Relaxed structures: SiC

The crystal structure of SiC was changed from P63mc to wurtzite, zinc blende or WC type. The composition was held, and the atoms and the lattice relaxed within each structure's symmetry.

SiC (P-6m2), unstable to distortion according to a learned potential, relaxed in r2SCAN (VASP):
{"group": "P-6m2", "cell": {"a": 2.85, "c": 2.552}, "sites": [["C", "1d", "1/3", "2/3", 0.5], ["Si", "1a", 0, 0, 0]]}

SiC (P-6m2), unstable to distortion according to a learned potential, relaxed in LDA (Quantum ESPRESSO):
{"group": "P-6m2", "cell": {"a": 2.819, "c": 2.546}, "sites": [["C", "1d", "1/3", "2/3", 0.5], ["Si", "1a", 0, 0, 0]]}
